Relaxed structures: Pd

In pure Pd, one Pd atom in 27 was replaced by Ti, As or W. All runs used one cell of 27 atoms, in which the atoms and the lattice relaxed.

Pd (Fm-3m), relaxed in rMS-RPBEl (VASP):
{"group": "Fm-3m", "cell": {"a": 3.895}, "sites": [["Pd", "4a", 0, 0, 0]]}

Pd (Fm-3m), relaxed in HSEsol (our DFT code):
{"group": "Fm-3m", "cell": {"a": 3.861}, "sites": [["Pd", "4a", 0, 0, 0]]}

Pd (Fm-3m), relaxed in optB88-vdW (CP2K):
{"group": "Fm-3m", "cell": {"a": 3.951}, "sites": [["Pd", "4a", 0, 0, 0]]}

Ti substituting for Pd in Pd (Fm-3m), 1 in 27, relaxed in r2SCAN (our DFT code):
{"group": "Fm-3m", "cell": {"a": 11.713}, "sites": [["Pd", "24e", 0, 0, 0.3333], ["Pd", "32f", 0.1667, 0.1667, 0.3333], ["Pd", "48h", 0, 0.1645, 0.1645], ["Ti", "4a", 0, 0, 0]]}

Ti substituting for Pd in Pd (Fm-3m), 1 in 27, relaxed in PBEsol (our DFT code):
{"group": "Fm-3m", "cell": {"a": 11.62}, "sites": [["Pd", "24e", 0, 0, 0.3333], ["Pd", "32f", 0.1667, 0.1667, 0.3333], ["Pd", "48h", 0, 0.1647, 0.1647], ["Ti", "4a", 0, 0, 0]]}

Ti substituting for Pd in Pd (Fm-3m), 1 in 27, relaxed in rMS-RPBEl (VASP):
{"group": "Fm-3m", "cell": {"a": 11.685}, "sites": [["Pd", "24e", 0, 0, 0.3333], ["Pd", "32f", 0.1667, 0.1667, 0.3333], ["Pd", "48h", 0, 0.1647, 0.1647], ["Ti", "4a", 0, 0, 0]]}

Ti substituting for Pd in Pd (Fm-3m), 1 in 27, relaxed in r2SCAN+SOC (our DFT code):
{"group": "Fm-3m", "cell": {"a": 11.715}, "sites": [["Pd", "24e", 0, 0, 0.3333], ["Pd", "32f", 0.1667, 0.1667, 0.3333], ["Pd", "48h", 0, 0.1645, 0.1645], ["Ti", "4a", 0, 0, 0]]}

Ti substituting for Pd in Pd (Fm-3m), 1 in 27, relaxed in HSE06 (our DFT code):
{"group": "Fm-3m", "cell": {"a": 11.711}, "sites": [["Pd", "24e", 0, 0, 0.3334], ["Pd", "32f", 0.1664, 0.1664, 0.3336], ["Pd", "48h", 0, 0.1641, 0.1641], ["Ti", "4a", 0, 0, 0]]}

Ti substituting for Pd in Pd (Fm-3m), 1 in 27, relaxed in HSEsol (our DFT code):
{"group": "Fm-3m", "cell": {"a": 11.58}, "sites": [["Pd", "24e", 0, 0, 0.3334], ["Pd", "32f", 0.1664, 0.1664, 0.3336], ["Pd", "48h", 0, 0.1644, 0.1644], ["Ti", "4a", 0, 0, 0]]}

Ti substituting for Pd in Pd (Fm-3m), 1 in 27, relaxed in optB88-vdW (CP2K):
{"group": "Fm-3m", "cell": {"a": 11.838}, "sites": [["Pd", "24e", 0, 0, 0.3332], ["Pd", "32f", 0.1667, 0.1667, 0.3333], ["Pd", "48h", 0, 0.1644, 0.1644], ["Ti", "4a", 0, 0, 0]]}

As substituting for Pd in Pd (Fm-3m), 1 in 27, relaxed in r2SCAN (our DFT code):
{"group": "Fm-3m", "cell": {"a": 11.722}, "sites": [["As", "4a", 0, 0, 0], ["Pd", "24e", 0, 0, 0.3338], ["Pd", "32f", 0.1667, 0.1667, 0.3333], ["Pd", "48h", 0, 0.1657, 0.1657]]}

As substituting for Pd in Pd (Fm-3m), 1 in 27, relaxed in PBEsol (our DFT code):
{"group": "Fm-3m", "cell": {"a": 11.626}, "sites": [["As", "4a", 0, 0, 0], ["Pd", "24e", 0, 0, 0.3336], ["Pd", "32f", 0.1667, 0.1667, 0.3333], ["Pd", "48h", 0, 0.1658, 0.1658]]}

As substituting for Pd in Pd (Fm-3m), 1 in 27, relaxed in rMS-RPBEl (VASP):
{"group": "Fm-3m", "cell": {"a": 11.687}, "sites": [["As", "4a", 0, 0, 0], ["Pd", "24e", 0, 0, 0.3337], ["Pd", "32f", 0.1667, 0.1667, 0.3333], ["Pd", "48h", 0, 0.1657, 0.1657]]}

As substituting for Pd in Pd (Fm-3m), 1 in 27, relaxed in r2SCAN+SOC (our DFT code):
{"group": "Fm-3m", "cell": {"a": 11.724}, "sites": [["As", "4a", 0, 0, 0], ["Pd", "24e", 0, 0, 0.3338], ["Pd", "32f", 0.1667, 0.1667, 0.3333], ["Pd", "48h", 0, 0.1658, 0.1658]]}

As substituting for Pd in Pd (Fm-3m), 1 in 27, relaxed in HSE06 (our DFT code):
{"group": "Fm-3m", "cell": {"a": 11.714}, "sites": [["As", "4a", 0, 0, 0], ["Pd", "24e", 0, 0, 0.334], ["Pd", "32f", 0.1666, 0.1666, 0.3334], ["Pd", "48h", 0, 0.1652, 0.1652]]}

As substituting for Pd in Pd (Fm-3m), 1 in 27, relaxed in HSEsol (our DFT code):
{"group": "Fm-3m", "cell": {"a": 11.584}, "sites": [["As", "4a", 0, 0, 0], ["Pd", "24e", 0, 0, 0.3339], ["Pd", "32f", 0.1667, 0.1667, 0.3333], ["Pd", "48h", 0, 0.1653, 0.1653]]}

As substituting for Pd in Pd (Fm-3m), 1 in 27, relaxed in optB88-vdW (CP2K):
{"group": "Fm-3m", "cell": {"a": 11.86}, "sites": [["As", "4a", 0, 0, 0], ["Pd", "24e", 0, 0, 0.3336], ["Pd", "32f", 0.1667, 0.1667, 0.3333], ["Pd", "48h", 0, 0.1661, 0.1661]]}

W substituting for Pd in Pd (Fm-3m), 1 in 27, relaxed in r2SCAN (our DFT code):
{"group": "Fm-3m", "cell": {"a": 11.717}, "sites": [["Pd", "24e", 0, 0, 0.3338], ["Pd", "32f", 0.1667, 0.1667, 0.3333], ["Pd", "48h", 0, 0.1638, 0.1638], ["W", "4a", 0, 0, 0]]}

W substituting for Pd in Pd (Fm-3m), 1 in 27, relaxed in PBEsol (our DFT code):
{"group": "Fm-3m", "cell": {"a": 11.625}, "sites": [["Pd", "24e", 0, 0, 0.3338], ["Pd", "32f", 0.1667, 0.1667, 0.3333], ["Pd", "48h", 0, 0.1642, 0.1642], ["W", "4a", 0, 0, 0]]}

W substituting for Pd in Pd (Fm-3m), 1 in 27, relaxed in rMS-RPBEl (VASP):
{"group": "Fm-3m", "cell": {"a": 11.687}, "sites": [["Pd", "24e", 0, 0, 0.3339], ["Pd", "32f", 0.1667, 0.1667, 0.3333], ["Pd", "48h", 0, 0.1639, 0.1639], ["W", "4a", 0, 0, 0]]}

W substituting for Pd in Pd (Fm-3m), 1 in 27, relaxed in r2SCAN+SOC (our DFT code):
{"group": "Fm-3m", "cell": {"a": 11.719}, "sites": [["Pd", "24e", 0, 0, 0.3338], ["Pd", "32f", 0.1667, 0.1667, 0.3333], ["Pd", "48h", 0, 0.1638, 0.1638], ["W", "4a", 0, 0, 0]]}

W substituting for Pd in Pd (Fm-3m), 1 in 27, relaxed in HSE06 (our DFT code):
{"group": "Fm-3m", "cell": {"a": 11.713}, "sites": [["Pd", "24e", 0, 0, 0.3335], ["Pd", "32f", 0.1664, 0.1664, 0.3336], ["Pd", "48h", 0, 0.1632, 0.1632], ["W", "4a", 0, 0, 0]]}

W substituting for Pd in Pd (Fm-3m), 1 in 27, relaxed in HSEsol (our DFT code):
{"group": "Fm-3m", "cell": {"a": 11.584}, "sites": [["Pd", "24e", 0, 0, 0.3336], ["Pd", "32f", 0.1665, 0.1665, 0.3335], ["Pd", "48h", 0, 0.1637, 0.1637], ["W", "4a", 0, 0, 0]]}

W substituting for Pd in Pd (Fm-3m), 1 in 27, relaxed in optB88-vdW (CP2K):
{"group": "Fm-3m", "cell": {"a": 11.841}, "sites": [["Pd", "24e", 0, 0, 0.3337], ["Pd", "32f", 0.1668, 0.1668, 0.3332], ["Pd", "48h", 0, 0.1638, 0.1638], ["W", "4a", 0, 0, 0]]}
